Relaxed structures: ScCu2InO4

In ScCu2InO4, one Sc atom in 4 was replaced by Ti, Sr or Cd. All runs used one cell of 32 atoms, in which the atoms and the lattice relaxed.

ScCu2InO4 (C2/m), relaxed in r2SCAN:
{"group": "C2/m", "cell": {"a": 11.609, "b": 3.26, "c": 11.324, "beta": 99.44}, "sites": [["Cu", "2b", 0, 0.5, 0], ["Cu", "2d", 0, 0.5, 0.5], ["Cu", "4i", 0.0025, 0, 0.2575], ["In", "4i", 0.2482, 0.5, 0.8721], ["O", "4i", 0.1568, 0, 0.7701], ["O", "4i", 0.1588, 0.5, 0.0276], ["O", "4i", 0.1603, 0.5, 0.5255], ["O", "4i", 0.1615, 0, 0.2833], ["Sc", "4i", 0.2494, 0, 0.6216]]}

ScCu2InO4 (C2/m), relaxed in PBEsol:
{"group": "C2/m", "cell": {"a": 11.556, "b": 3.253, "c": 11.31, "beta": 99.47}, "sites": [["Cu", "2b", 0, 0.5, 0], ["Cu", "2d", 0, 0.5, 0.5], ["Cu", "4i", 0.003, 0, 0.2594], ["In", "4i", 0.2478, 0.5, 0.8716], ["O", "4i", 0.1563, 0, 0.7689], ["O", "4i", 0.1586, 0.5, 0.0278], ["O", "4i", 0.1603, 0.5, 0.5253], ["O", "4i", 0.1618, 0, 0.2845], ["Sc", "4i", 0.2494, 0, 0.621]]}

ScCu2InO4 (C2/m), relaxed in HSE06:
{"group": "C2/m", "cell": {"a": 11.627, "b": 3.264, "c": 11.339, "beta": 99.4}, "sites": [["Cu", "2b", 0, 0.5, 0], ["Cu", "2d", 0, 0.5, 0.5], ["Cu", "4i", 0.0023, 0, 0.2566], ["In", "4i", 0.2484, 0.5, 0.8723], ["O", "4i", 0.1576, 0, 0.7706], ["O", "4i", 0.1594, 0.5, 0.0278], ["O", "4i", 0.161, 0.5, 0.5257], ["O", "4i", 0.1619, 0, 0.2833], ["Sc", "4i", 0.2496, 0, 0.6218]]}

ScCu2InO4 (C2/m), relaxed in HISS:
{"group": "C2/m", "cell": {"a": 11.597, "b": 3.25, "c": 11.281, "beta": 99.37}, "sites": [["Cu", "2b", 0, 0.5, 0], ["Cu", "2d", 0, 0.5, 0.5], ["Cu", "4i", 0.002, 0, 0.2558], ["In", "4i", 0.2485, 0.5, 0.8727], ["O", "4i", 0.1579, 0, 0.7717], ["O", "4i", 0.1594, 0.5, 0.0277], ["O", "4i", 0.1609, 0.5, 0.5259], ["O", "4i", 0.1617, 0, 0.2822], ["Sc", "4i", 0.2496, 0, 0.6224]]}

Ti substituting for Sc in ScCu2InO4 (C2/m), 1 in 4, spin-polarized, relaxed in r2SCAN:
32
Lattice="-5.8048 1.621 0.0042 0.0008 6.4869 0.0003 1.8628 3.2432 -11.1366" pbc="T T T"
Cu -3.936 6.492 -11.126
Cu -3.931 9.723 -11.128
O -2.143 6.489 -10.823
O -2.142 9.726 -10.804
In -1.246 4.874 -9.698
In -1.234 8.098 -9.694
O -0.379 3.247 -8.559
O -0.385 6.482 -8.52
Cu -4.386 4.909 -8.216
Cu -4.388 8.065 -8.196
O -2.582 4.918 -7.945
O -2.576 8.054 -7.946
Sc -1.738 3.24 -6.922
Ti -1.737 6.484 -6.906
O -0.899 4.902 -5.879
O -0.894 8.074 -5.878
Cu 0.925 4.899 -5.629
Cu 0.926 8.076 -5.613
O -3.068 3.24 -5.301
O -3.067 6.491 -5.32
Sc -2.225 4.874 -4.229
Sc -2.213 8.099 -4.226
O -1.353 3.246 -3.177
O -1.352 6.483 -3.164
Cu 0.442 3.249 -2.879
Cu 0.446 6.481 -2.882
O -3.564 4.87 -2.566
O -3.56 8.103 -2.568
In -2.685 3.243 -1.431
In -2.685 6.486 -1.417
O -1.786 1.625 -0.303
O -1.781 4.86 -0.304

Ti substituting for Sc in ScCu2InO4 (C2/m), 1 in 4, spin-polarized, relaxed in PBEsol:
32
Lattice="-5.7918 1.613 -0.0056 0.0002 6.4529 -0.0008 1.84 3.2278 -11.1515" pbc="T T T"
Cu -3.945 9.668 -11.151
Cu -3.954 6.468 -11.138
O -2.17 6.46 -10.825
O -2.168 9.674 -10.809
In -1.258 4.852 -9.713
In -1.234 8.056 -9.711
O -0.4 3.232 -8.542
O -0.419 6.449 -8.447
Cu -4.409 4.9 -8.155
Cu -4.414 8.001 -8.108
O -2.605 4.924 -7.905
O -2.6 7.978 -7.906
Sc -1.747 3.226 -6.933
Ti -1.76 6.453 -6.91
O -0.898 4.914 -5.907
O -0.884 8.003 -5.908
Cu 0.924 4.887 -5.659
Cu -4.861 9.636 -5.641
O -3.051 6.458 -5.384
O -3.055 3.22 -5.322
Sc -2.217 4.843 -4.239
Sc -2.194 8.062 -4.238
O -1.344 3.232 -3.228
O -1.348 6.448 -3.213
Cu 0.448 3.239 -2.963
Cu 0.45 6.442 -2.973
O -3.562 4.849 -2.618
O -3.558 8.058 -2.624
In -2.7 3.227 -1.446
In -2.691 6.454 -1.429
O -1.781 1.623 -0.316
O -1.773 4.832 -0.322

Ti substituting for Sc in ScCu2InO4 (C2/m), 1 in 4, spin-polarized, relaxed in HSE06:
32
Lattice="-5.8099 1.6262 0.0055 -0.0007 6.5022 -0.001 1.8666 3.2526 -11.1549" pbc="T T T"
Cu -3.937 6.507 -11.147
Cu -3.936 9.753 -11.141
O -2.136 6.505 -10.844
O -2.137 9.754 -10.826
In -1.247 4.887 -9.715
In -1.242 8.121 -9.714
O -0.383 3.255 -8.581
O -0.39 6.502 -8.558
Cu -4.383 4.909 -8.263
Cu -4.388 8.1 -8.246
O -2.572 4.92 -7.969
O -2.573 8.089 -7.97
Sc -1.742 3.254 -6.938
Ti -1.734 6.505 -6.925
O -0.907 4.905 -5.883
O -0.907 8.097 -5.885
Cu 0.925 4.902 -5.616
Cu 0.922 8.102 -5.607
O -3.063 3.25 -5.304
O -3.062 6.504 -5.315
Sc -2.22 4.886 -4.233
Sc -2.22 8.12 -4.231
O -1.359 3.252 -3.175
O -1.361 6.503 -3.162
Cu 0.445 3.253 -2.87
Cu 0.444 6.501 -2.867
O -3.557 4.88 -2.561
O -3.557 8.125 -2.561
In -2.683 3.252 -1.43
In -2.687 6.502 -1.418
O -1.795 1.629 -0.304
O -1.793 4.875 -0.304

Ti substituting for Sc in ScCu2InO4 (C2/m), 1 in 4, spin-polarized, relaxed in HISS:
32
Lattice="-5.7946 1.6191 0.0026 -0.0004 6.475 -0.0009 1.8563 3.2389 -11.0999" pbc="T T T"
Cu -3.932 6.477 -11.095
Cu -3.931 9.714 -11.088
O -2.134 6.477 -10.792
O -2.135 9.714 -10.775
In -1.247 4.866 -9.675
In -1.245 8.087 -9.673
O -0.386 3.24 -8.553
O -0.394 6.475 -8.531
Cu -4.376 4.883 -8.238
Cu -4.383 8.07 -8.224
O -2.57 4.895 -7.944
O -2.572 8.059 -7.946
Sc -1.733 3.239 -6.909
Ti -1.741 6.477 -6.903
O -0.906 4.886 -5.856
O -0.905 8.062 -5.859
Cu 0.918 4.879 -5.585
Cu 0.917 8.07 -5.578
O -3.059 3.236 -5.278
O -3.059 6.477 -5.288
Sc -2.218 4.865 -4.206
Sc -2.214 8.087 -4.203
O -1.356 3.239 -3.148
O -1.358 6.475 -3.136
Cu 0.443 3.242 -2.845
Cu 0.444 6.473 -2.842
O -3.548 4.86 -2.537
O -3.547 8.091 -2.538
In -2.676 3.238 -1.418
In -2.679 6.475 -1.407
O -1.791 1.621 -0.303
O -1.79 4.855 -0.302

Sr substituting for Sc in ScCu2InO4 (C2/m), 1 in 4, spin-polarized, relaxed in r2SCAN:
32
Lattice="-5.8224 1.6679 0.0112 -0.0016 6.6654 0 1.88 3.3322 -11.3438" pbc="T T T"
O -2.142 10.005 -11.093
O -2.167 6.66 -11.049
In -1.253 8.366 -9.953
In -1.231 4.97 -9.939
O -0.255 6.682 -9.081
O -0.335 3.326 -8.77
Cu -4.312 8.52 -8.774
Cu -4.366 4.828 -8.564
O -2.587 4.8 -8.274
O -2.588 8.531 -8.276
Sr -1.645 6.665 -7.076
Sc -1.748 3.335 -7.021
O -0.868 4.792 -5.778
O -0.886 8.541 -5.779
Cu 0.907 1.858 -5.498
O -3.111 3.345 -5.33
Cu -4.93 6.469 -5.335
O -3.144 6.651 -5.104
Sc -2.222 4.979 -4.236
Sc -2.248 8.348 -4.246
O -1.341 6.67 -3.174
O -1.38 3.325 -3.124
Cu 0.433 3.321 -2.9
Cu 0.445 6.673 -2.87
O -3.584 8.351 -2.55
O -3.591 4.977 -2.549
In -2.701 6.665 -1.478
In -2.702 3.333 -1.413
O -1.799 1.641 -0.35
O -1.798 5.025 -0.353
Cu -0.009 1.653 -0.036
Cu -0.006 5.009 -0.013

Sr substituting for Sc in ScCu2InO4 (C2/m), 1 in 4, spin-polarized, relaxed in PBEsol:
32
Lattice="-5.7966 1.6626 0.0136 0.0007 6.6527 -0.0013 1.8784 3.3288 -11.3246" pbc="T T T"
Cu 1.869 8.329 -11.32
O -2.128 9.99 -11.07
O -2.151 6.647 -11.025
In -1.211 4.961 -9.916
In -1.239 8.352 -9.93
O -0.24 6.673 -9.054
Cu -4.275 8.523 -8.771
O -0.324 3.318 -8.742
Cu -4.335 4.8 -8.547
O -2.564 4.793 -8.245
O -2.566 8.513 -8.244
Sr -1.62 6.653 -7.061
Sc -1.74 3.33 -6.998
O -0.86 4.784 -5.768
O -0.88 8.525 -5.767
Cu 0.903 1.886 -5.462
O -3.096 3.341 -5.321
Cu -4.907 6.432 -5.298
O -3.123 6.637 -5.104
Sc -2.211 4.97 -4.235
Sc -2.239 8.33 -4.246
O -1.335 6.657 -3.185
O -1.375 3.317 -3.133
Cu 0.433 3.314 -2.933
Cu 0.443 6.661 -2.885
O -3.578 4.966 -2.556
O -3.57 8.335 -2.557
In -2.691 6.651 -1.481
In -2.691 3.326 -1.414
O -1.787 1.637 -0.354
O -1.788 5.015 -0.353
Cu -0.007 1.649 -0.036

Sr substituting for Sc in ScCu2InO4 (C2/m), 1 in 4, spin-polarized, relaxed in HSE06:
32
Lattice="-5.8333 1.681 0.0203 -0.0135 6.6765 0.0066 1.8912 3.3232 -11.3502" pbc="T T T"
Cu 1.879 8.274 -11.338
O -2.146 9.993 -11.089
O -2.16 6.66 -11.031
In -1.245 8.372 -9.951
In -1.233 4.965 -9.935
O -0.25 6.697 -9.057
O -0.331 3.322 -8.778
Cu -4.319 8.597 -8.821
Cu -4.366 4.856 -8.545
O -2.577 4.797 -8.281
O -2.61 8.554 -8.305
Sr -1.713 6.68 -7.071
Sc -1.714 3.35 -6.997
O -0.889 4.826 -5.789
O -0.897 8.539 -5.796
Cu 0.926 1.778 -5.563
Cu 0.893 4.893 -5.412
O -3.092 3.34 -5.338
O -3.149 6.673 -5.094
Sc -2.239 4.991 -4.228
Sc -2.244 8.361 -4.234
O -1.355 6.672 -3.159
O -1.397 3.34 -3.111
Cu 0.442 6.657 -2.857
Cu 0.417 3.336 -2.833
O -3.599 4.991 -2.521
O -3.586 8.354 -2.533
In -2.701 6.675 -1.471
In -2.729 3.33 -1.412
O -1.818 1.643 -0.325
O -1.801 5.016 -0.33
Cu -0.015 1.657 -0.014

Sr substituting for Sc in ScCu2InO4 (C2/m), 1 in 4, spin-polarized, relaxed in HISS:
32
Lattice="-5.8056 1.6552 0.0041 0.0023 6.6284 -0.0065 1.8662 3.326 -11.3423" pbc="T T T"
O -2.133 9.971 -11.093
O -2.158 6.625 -11.033
In -1.219 4.953 -9.953
In -1.296 8.329 -9.984
O -0.284 6.688 -9.044
O -0.311 3.274 -8.793
Cu -4.356 8.66 -8.718
Cu -4.351 4.616 -8.612
O -2.589 4.74 -8.321
O -2.632 8.526 -8.31
Sr -1.753 6.636 -7.083
Sc -1.692 3.315 -6.975
O -0.882 4.803 -5.822
O -0.873 8.462 -5.821
Cu -4.879 3.4 -5.564
Cu 0.895 4.891 -5.448
O -3.068 3.316 -5.349
O -3.133 6.63 -5.099
Sc -2.215 4.962 -4.223
Sc -2.213 8.298 -4.229
O -1.336 6.63 -3.161
O -1.378 3.317 -3.124
Cu 0.432 3.311 -2.844
Cu 0.459 6.635 -2.848
O -3.563 4.955 -2.535
O -3.543 8.305 -2.533
In -2.684 6.628 -1.481
In -2.688 3.317 -1.423
O -1.796 1.64 -0.327
O -1.809 4.992 -0.343
Cu -0.002 4.997 -0.057
Cu -0.003 1.636 -0.025

Cd substituting for Sc in ScCu2InO4 (C2/m), 1 in 4, spin-polarized, relaxed in r2SCAN:
32
Lattice="-5.8355 1.6381 -0.004 0.0017 6.5583 -0.0001 1.8574 3.2798 -11.2145" pbc="T T T"
Cu 1.85 8.206 -11.211
O -2.198 6.554 -10.934
O -2.183 9.844 -10.947
In -1.279 4.912 -9.794
In -1.301 8.207 -9.803
O -0.345 6.57 -8.807
O -0.374 3.271 -8.663
Cu -4.402 8.315 -8.517
Cu -4.416 4.801 -8.421
O -2.636 4.796 -8.13
O -2.644 8.323 -8.13
Sc -1.738 3.278 -6.967
Cd -1.749 6.56 -6.986
O -0.867 4.794 -5.8
O -0.856 8.323 -5.801
Cu -4.901 3.395 -5.527
Cu -4.939 6.439 -5.404
O -3.094 3.281 -5.306
O -3.155 6.554 -5.138
Sc -2.217 4.916 -4.241
Sc -2.215 8.196 -4.247
O -1.333 6.557 -3.157
O -1.36 3.276 -3.134
Cu 0.448 3.281 -2.893
Cu 0.461 6.555 -2.875
O -3.59 4.908 -2.56
O -3.579 8.206 -2.563
In -2.701 6.557 -1.453
In -2.701 3.279 -1.426
O -1.802 1.627 -0.323
O -1.8 4.929 -0.322
Cu -0.01 1.631 -0.017

Cd substituting for Sc in ScCu2InO4 (C2/m), 1 in 4, spin-polarized, relaxed in PBEsol:
32
Lattice="-5.8123 1.6325 -0.003 0.0039 6.5439 -0.0024 1.8542 3.2772 -11.1981" pbc="T T T"
Cu 1.844 8.197 -11.181
O -2.188 6.541 -10.917
O -2.173 9.828 -10.931
In -1.264 4.904 -9.774
In -1.295 8.193 -9.787
O -0.341 6.562 -8.777
O -0.367 3.263 -8.64
Cu -4.377 8.317 -8.513
Cu -4.392 4.773 -8.41
O -2.621 4.788 -8.106
O -2.632 8.309 -8.106
Sc -1.725 3.273 -6.95
Cd -1.741 6.549 -6.97
O -0.858 4.782 -5.793
O -0.844 8.309 -5.792
Cu -4.877 3.421 -5.496
Cu -4.921 6.395 -5.362
O -3.075 3.276 -5.299
O -3.14 6.539 -5.13
Sc -2.202 4.905 -4.241
Sc -2.202 8.178 -4.248
O -1.324 6.543 -3.167
O -1.353 3.268 -3.144
Cu 0.451 3.276 -2.931
Cu 0.462 6.537 -2.892
O -3.576 4.896 -2.571
O -3.564 8.188 -2.576
In -2.692 6.542 -1.458
In -2.691 3.271 -1.429
O -1.791 1.622 -0.325
O -1.792 4.918 -0.323
Cu -0.01 1.624 -0.016

Cd substituting for Sc in ScCu2InO4 (C2/m), 1 in 4, spin-polarized, relaxed in HSE06:
32
Lattice="-5.8387 1.6444 0.0002 -0.0013 6.573 0.0087 1.8604 3.2712 -11.2278" pbc="T T T"
O -2.174 9.837 -10.955
O -2.194 6.562 -10.928
In -1.296 4.902 -9.804
In -1.283 8.211 -9.809
O -0.34 6.56 -8.815
O -0.386 3.263 -8.674
Cu -4.407 8.284 -8.496
Cu -4.421 4.838 -8.416
O -2.629 4.799 -8.131
O -2.645 8.326 -8.141
Sc -1.736 3.279 -6.973
Cd -1.757 6.566 -6.987
O -0.872 4.807 -5.799
O -0.868 8.332 -5.808
Cu -4.897 3.349 -5.566
Cu 0.899 4.871 -5.443
O -3.081 3.283 -5.31
O -3.161 6.573 -5.134
Sc -2.232 4.921 -4.234
Sc -2.204 8.218 -4.237
O -1.339 6.564 -3.16
O -1.37 3.291 -3.129
Cu 0.463 6.555 -2.868
Cu 0.439 3.304 -2.849
O -3.571 8.221 -2.552
O -3.591 4.924 -2.547
In -2.716 3.282 -1.419
In -2.69 6.572 -1.445
O -1.816 1.634 -0.315
O -1.8 4.929 -0.323
Cu -0.016 1.657 0.001
Cu 0 4.899 -0.013

Cd substituting for Sc in ScCu2InO4 (C2/m), 1 in 4, spin-polarized, relaxed in HISS:
32
Lattice="-5.8131 1.6311 -0.0069 0.0025 6.5332 -0.0043 1.8471 3.2747 -11.2067" pbc="T T T"
O -2.184 6.526 -10.908
O -2.17 9.826 -10.937
In -1.258 4.897 -9.798
In -1.337 8.188 -9.827
O -0.363 6.585 -8.791
O -0.346 3.226 -8.673
Cu 1.387 6.846 -8.454
Cu -4.386 4.605 -8.444
O -2.62 4.748 -8.165
O -2.674 8.33 -8.154
Cd -1.785 6.542 -6.979
Sc -1.692 3.262 -6.926
O -0.876 4.799 -5.827
O -0.856 8.27 -5.824
Cu -4.868 3.302 -5.567
Cu 0.904 4.864 -5.49
O -3.057 3.262 -5.313
O -3.134 6.537 -5.153
Sc -2.212 4.902 -4.227
Sc -2.198 8.164 -4.23
O -1.364 3.269 -3.127
O -1.339 6.531 -3.146
Cu 0.442 3.268 -2.841
Cu 0.461 6.532 -2.84
O -3.564 4.891 -2.54
O -3.547 8.177 -2.539
In -2.688 6.533 -1.455
In -2.687 3.268 -1.429
O -1.798 1.625 -0.304
O -1.814 4.908 -0.317
Cu -0.005 1.615 -0.012
Cu -0.009 4.922 -0.027
